Relaxed structures: Mo3S4

In Mo3S4, one S atom in 16 (4-fold site) was replaced by C, O or I. All runs used one cell of 28 atoms, in which the atoms and the lattice relaxed.

Mo3S4 (R-3), relaxed in r2SCAN+SOC:
{"group": "R-3", "cell": {"a": 9.244, "c": 10.976}, "sites": [["Mo", "18f", 0.0128, 0.8391, 0.3901], ["S", "6c", 0, 0, 0.2212], ["S", "18f", 0.0191, 0.6412, 0.2474]]}

C substituting for S (4-fold site) in Mo3S4 (R-3), 1 in 16, relaxed in r2SCAN:
28
Lattice="4.7117 2.7356 -7.1664 -4.6285 2.6021 -7.1623 0.0732 5.3609 7.1718" pbc="T T T"
S 0.002 5.235 -11.934
Mo 1.567 5.194 -10.12
Mo -0.927 3.933 -10.004
Mo -0.621 6.625 -10.05
C -0.944 3.126 -8.206
S 2.89 5.199 -8.062
S -1.15 7.834 -8.006
Mo 0.967 6.667 -7.775
Mo 0.861 3.921 -7.684
Mo -1.395 5.397 -7.742
S 1.605 2.327 -6.14
S 0.199 5.399 -5.887
S -1.267 2.525 -4.545
S 3.161 5.742 -4.488
S -1.803 7.711 -4.419
S -3.067 4.884 -2.713
S 1.392 8.138 -2.693
S 1.869 2.903 -2.632
S -0.029 5.394 -1.253
Mo -0.555 6.974 0.45
Mo -0.831 4.092 0.604
Mo 1.523 5.282 0.675
S -2.682 5.718 0.74
S 1.241 2.812 0.866
Mo 0.681 3.978 2.928
Mo -1.489 5.461 2.888
Mo 0.892 6.635 3.019
S 0.027 5.313 4.815

C substituting for S (4-fold site) in Mo3S4 (R-3), 1 in 16, relaxed in PBEsol:
28
Lattice="4.6234 2.6384 -7.1231 -4.5543 2.5362 -7.1171 0.0534 5.2946 7.1638" pbc="T T T"
S -0.019 5.099 -11.862
Mo 1.558 5.038 -10.069
Mo -0.638 6.532 -10.024
Mo -0.943 3.806 -9.947
C -0.995 3.018 -8.123
S -1.125 7.685 -7.965
Mo -1.417 5.278 -7.677
Mo 0.975 6.524 -7.704
Mo 0.831 3.806 -7.645
S 1.628 2.243 -6.116
S 0.183 5.257 -5.839
S -1.212 2.482 -4.496
S 3.03 5.627 -4.467
S -1.79 7.547 -4.374
S -2.994 4.795 -2.67
S 1.819 2.862 -2.598
S 1.292 7.946 -2.62
S 0.03 5.292 -1.229
S -1.758 2.397 -0.903
Mo -0.583 6.822 0.521
Mo -0.849 4.013 0.601
Mo 1.543 5.17 0.658
S -2.684 5.622 0.797
S 1.202 2.738 0.891
Mo -1.545 5.396 2.934
Mo 0.647 3.87 2.955
Mo 0.894 6.544 3.045
S -0.04 5.227 4.819

C substituting for S (4-fold site) in Mo3S4 (R-3), 1 in 16, relaxed in r2SCAN+SOC:
28
Lattice="4.7126 2.7336 -7.168 -4.6291 2.601 -7.1634 0.0722 5.3625 7.1749" pbc="T T T"
S 0.002 5.23 -11.935
Mo 1.568 5.192 -10.121
Mo -0.621 6.622 -10.052
Mo -0.928 3.93 -10.006
C -0.947 3.125 -8.207
S 2.891 5.197 -8.063
S -1.15 7.833 -8.008
Mo 0.967 6.665 -7.775
Mo 0.86 3.92 -7.687
Mo -1.396 5.397 -7.743
S 1.607 2.325 -6.145
S 0.198 5.397 -5.888
S -1.266 2.524 -4.545
S 3.161 5.74 -4.489
S -1.804 7.71 -4.419
S -3.068 4.885 -2.71
S 1.391 8.137 -2.692
S 1.87 2.901 -2.632
S -0.028 5.396 -1.251
Mo -0.556 6.975 0.452
Mo -0.832 4.093 0.606
Mo 1.524 5.282 0.676
S -2.684 5.718 0.743
S 1.242 2.813 0.868
Mo 0.68 3.978 2.931
Mo -1.491 5.462 2.89
Mo 0.892 6.636 3.019
S 0.025 5.315 4.817

C substituting for S (4-fold site) in Mo3S4 (R-3), 1 in 16, relaxed in PBE0-1/3:
28
Lattice="4.6953 2.7352 -7.2026 -4.6095 2.6006 -7.197 0.0738 5.2577 7.1695" pbc="T T T"
S 0.014 5.194 -11.974
Mo 1.587 5.138 -10.199
Mo -0.856 3.943 -10.061
Mo -0.572 6.531 -10.042
C -0.859 3.13 -8.291
S -1.145 7.789 -8.063
Mo -1.371 5.362 -7.823
Mo 0.941 6.638 -7.809
Mo 0.892 3.918 -7.722
S 1.588 2.348 -6.15
S 0.17 5.396 -5.956
S -1.284 2.509 -4.591
S 3.174 5.657 -4.537
S -1.812 7.597 -4.447
S 1.879 2.87 -2.66
S -3.052 4.829 -2.748
S 1.419 8.008 -2.72
S -0.081 5.345 -1.231
S -1.841 2.5 -0.964
Mo -0.538 6.897 0.436
Mo -0.851 4.045 0.599
Mo 1.478 5.209 0.712
S -2.68 5.656 0.734
S 1.21 2.763 0.842
Mo 0.653 3.935 2.87
Mo -1.505 5.371 2.88
Mo 0.862 6.515 2.966
S 0.044 5.223 4.762

O substituting for S (4-fold site) in Mo3S4 (R-3), 1 in 16, relaxed in r2SCAN:
28
Lattice="4.7071 2.6378 -7.2295 -4.5618 2.5567 -7.168 -0.0013 5.327 7.2483" pbc="T T T"
S 0.033 5.142 -11.997
Mo 1.664 5.093 -10.223
Mo -0.739 3.915 -10.069
Mo -0.594 6.545 -10.136
O -1.121 3.086 -8.052
S -1.129 7.664 -8.066
Mo 0.821 3.878 -7.779
Mo -1.405 5.224 -7.775
Mo 0.987 6.53 -7.763
S 0.122 5.238 -5.903
S -1.218 2.482 -4.57
S 3.113 5.64 -4.553
S -1.75 7.606 -4.411
S 1.844 2.792 -2.65
S -3.028 4.848 -2.629
S 1.341 8.029 -2.604
S 0.021 5.351 -1.253
S -1.792 2.429 -0.903
Mo -0.645 6.799 0.543
Mo -0.85 4.075 0.621
Mo 1.561 5.199 0.63
S 1.223 2.791 0.916
S -2.755 5.609 0.883
S 1.66 7.571 1.003
Mo 0.669 3.912 2.999
Mo -1.56 5.404 3.001
Mo 0.854 6.543 3.012
S -0.016 5.268 4.87

O substituting for S (4-fold site) in Mo3S4 (R-3), 1 in 16, relaxed in PBEsol:
28
Lattice="4.6292 2.6007 -7.1767 -4.5003 2.5329 -7.1204 -0.0046 5.2541 7.194" pbc="T T T"
S 0.011 5.082 -11.915
Mo 1.645 5.019 -10.147
Mo -0.602 6.515 -10.088
Mo -0.785 3.851 -10.008
O -1.161 3.065 -7.983
S -1.102 7.593 -8.016
Mo 0.793 3.784 -7.728
Mo -1.422 5.188 -7.706
Mo 0.987 6.446 -7.723
S 0.127 5.155 -5.867
S -1.17 2.483 -4.527
S 3.019 5.579 -4.527
S -1.733 7.495 -4.383
S 1.804 2.797 -2.618
S -2.962 4.784 -2.622
S 1.278 7.901 -2.599
S 0.03 5.275 -1.241
S -1.751 2.353 -0.896
Mo -0.632 6.734 0.546
Mo -0.869 4.006 0.605
Mo 1.569 5.101 0.622
S 1.175 2.721 0.912
S -2.73 5.561 0.861
S 1.668 7.456 0.987
Mo 0.647 3.827 2.984
Mo -1.564 5.36 2.972
Mo 0.874 6.489 3.008
S -0.034 5.206 4.831

O substituting for S (4-fold site) in Mo3S4 (R-3), 1 in 16, relaxed in r2SCAN+SOC:
28
Lattice="4.7135 2.6369 -7.2269 -4.5698 2.5568 -7.1662 -0.0012 5.3262 7.2461" pbc="T T T"
S 0.034 5.139 -11.994
Mo 1.666 5.093 -10.221
Mo -0.741 3.914 -10.063
Mo -0.595 6.538 -10.13
S -1.129 7.661 -8.06
O -1.123 3.088 -8.044
Mo 0.821 3.88 -7.779
Mo -1.411 5.221 -7.772
Mo 0.986 6.527 -7.76
S 0.118 5.236 -5.901
S -1.22 2.485 -4.568
S 3.117 5.638 -4.549
S -1.756 7.604 -4.41
S 1.848 2.79 -2.649
S -3.034 4.849 -2.628
S 1.339 8.028 -2.606
S 0.022 5.351 -1.253
S -1.795 2.429 -0.903
Mo -0.645 6.798 0.544
Mo -0.85 4.076 0.621
Mo 1.563 5.197 0.628
S 1.224 2.791 0.916
S -2.757 5.611 0.88
S 1.663 7.571 0.999
Mo 0.667 3.913 2.998
Mo -1.563 5.404 3
Mo 0.851 6.541 3.005
S -0.021 5.269 4.868

I substituting for S (4-fold site) in Mo3S4 (R-3), 1 in 16, relaxed in r2SCAN:
28
Lattice="4.5894 2.6947 -7.3112 -4.8135 2.7795 -7.4211 0.038 5.3854 7.3337" pbc="T T T"
S -0.106 5.482 -12.298
Mo -1.008 4.207 -10.481
Mo -0.836 6.903 -10.471
Mo 1.377 5.387 -10.385
S -1.357 8.064 -8.353
S 2.637 5.242 -8.314
Mo 0.51 4.132 -8.083
Mo -1.677 5.654 -8.071
Mo 0.693 6.765 -8.033
S 1.77 8.179 -6.357
S -0.176 5.466 -6.196
S -2.023 8.053 -4.706
S -1.244 2.541 -4.569
S 3.019 5.742 -4.581
S -3.203 5.133 -2.831
S 1.062 8.328 -2.79
S 1.895 2.918 -2.714
S 0.027 5.306 -1.182
I -2.088 8.289 -0.927
Mo -0.863 4.025 0.629
Mo 1.564 5.291 0.657
Mo -0.642 6.63 0.773
S 1.227 2.858 0.935
S 1.545 7.763 0.869
Mo 0.691 4.049 3.008
Mo -1.562 5.474 3.012
Mo 0.871 6.744 3.034
S -0.08 5.487 4.868

I substituting for S (4-fold site) in Mo3S4 (R-3), 1 in 16, relaxed in r2SCAN+SOC:
28
Lattice="4.5993 2.6903 -7.3081 -4.8202 2.7814 -7.4133 0.031 5.3905 7.3311" pbc="T T T"
S -0.098 5.487 -12.286
Mo -1.004 4.21 -10.471
Mo -0.831 6.901 -10.457
Mo 1.386 5.384 -10.378
S 2.638 5.239 -8.303
S -1.361 8.064 -8.343
Mo 0.509 4.13 -8.076
Mo -1.682 5.656 -8.062
Mo 0.69 6.761 -8.037
S 1.772 8.176 -6.357
S -0.182 5.463 -6.191
S -2.03 8.059 -4.698
S -1.24 2.538 -4.561
S 3.017 5.745 -4.571
S -3.203 5.136 -2.835
S 1.058 8.332 -2.786
S 1.901 2.917 -2.715
S 0.028 5.307 -1.18
I -2.099 8.29 -0.921
Mo -0.866 4.03 0.634
Mo 1.564 5.294 0.656
Mo -0.646 6.632 0.777
S 1.224 2.86 0.933
S 1.544 7.764 0.87
Mo 0.681 4.057 3.002
Mo -1.578 5.481 3.013
Mo 0.87 6.747 3.036
S -0.092 5.491 4.866

I substituting for S (4-fold site) in Mo3S4 (R-3), 1 in 16, relaxed in HSE06:
28
Lattice="4.5499 2.6624 -7.306 -4.7758 2.7587 -7.4135 0.0291 5.3522 7.3346" pbc="T T T"
S -0.09 5.436 -12.275
Mo -1.01 4.158 -10.484
Mo -0.849 6.849 -10.475
Mo 1.361 5.338 -10.376
S 2.606 5.204 -8.318
S -1.363 8.01 -8.341
Mo 0.491 4.109 -8.1
Mo -1.664 5.618 -8.057
Mo 0.679 6.717 -8.018
S 1.759 8.088 -6.33
S -0.178 5.419 -6.206
S -2.03 8.001 -4.697
S -1.231 2.529 -4.576
S 2.998 5.685 -4.587
S -3.199 5.091 -2.817
S 1.04 8.263 -2.787
S 1.89 2.875 -2.685
S 0.019 5.268 -1.159
I -2.075 8.231 -0.922
Mo -0.86 3.988 0.616
Mo 1.53 5.238 0.678
Mo -0.646 6.583 0.786
S 1.523 7.701 0.868
S 1.203 2.806 0.96
Mo 0.677 4.015 3.017
Mo -1.541 5.447 3.021
Mo 0.853 6.711 3.04
S -0.069 5.462 4.863
